Trigonal KRuS3 from first principles

KRuS3 was derived from LiRuO3 (R-3) by replacing O by S, then replacing Li by K.

VASP relaxed the cell in r2SCAN, with PBE PAW potentials (S, K_sv, Ru_pv), a 520 eV cutoff, Gaussian smearing of 0.1 eV. That geometry also served for rMGGAC (VASP). A copy was also relaxed with PBEsol (GPAW) and the machine-learned potential MACE-MPA-0.

Computing times, on virtual CPUs of a shared Intel Xeon server
Method | k-points | One run
r2SCAN (VASP) | 6×6×6 | not given
PBEsol (GPAW) | 6×6×6 | 5.3 min on 2 CPUs
rMGGAC (VASP) | 6×6×6 | not given
mBJ (VASP) | 6×6×6 | not given
HSE06 (VASP) | 4×4×4 | not given
MACE-MPA-0 | n/a | under 1 s on 1 CPU
One run is the wall time to compute the 10-atom cell from scratch, at fixed geometry with those k-points, plus any analysis of its bands, orbitals and charges, which differs between methods.

The cell's proportions changed by 31% as it relaxed. The formation energy's elemental references include the S8 molecule. Optical values are for the mean permittivity over polarisations, from direct transitions, broadened by 0.1 eV or more, and lack excitons, local fields and phonons. They have a k-mesh of their own (10×10×10), which can leave them a few per cent off. In tests on known crystals, the index and extinction at 193 nm were typically 0.1 off, and at times 0.6. rMGGAC is the meta-GGA MGGAC with a revised correlation, which also depends on the kinetic energy density.

The crystal is trigonal (R-3m). Its primitive cell in extended XYZ format, in Å:
10
Lattice="3.17 1.8302 6.5884 -3.17 1.8302 6.5884 0 -3.6604 6.5884" pbc="T T T"
K 0 0 17.515
K 0 0 2.25
S 0 1.841 8.027
S 0 -1.841 11.738
S 1.594 -0.92 8.027
S -1.594 0.92 11.738
S -1.594 -0.92 8.027
S 1.594 0.92 11.738
Ru 0 0 13.16
Ru 0 0 6.605

Ru has 6 S at 2.33 Å.

Property | Method and value
Formation energy (eV/atom) | r2SCAN gives −0.689, PBEsol gives −0.617, MACE-MPA-0 gives −0.459
Volume per atom (Å³) | r2SCAN gives 22.93, PBEsol gives 22.13, MACE-MPA-0 gives 24.00
Reflectance at 589 nm (%) | r2SCAN gives 33.5, PBEsol gives 35.3, rMGGAC gives 32.5
Refractive index at 589 nm | r2SCAN gives 2.38, PBEsol gives 2.45, rMGGAC gives 2.37
Extinction coefficient at 193 nm | r2SCAN gives 1.43, PBEsol gives 1.16, rMGGAC gives 1.10

It has no band gap in r2SCAN.

At 0 K, MACE-MPA-0 finds it unstable, with imaginary vibration at the zone centre (down to 79i cm⁻¹).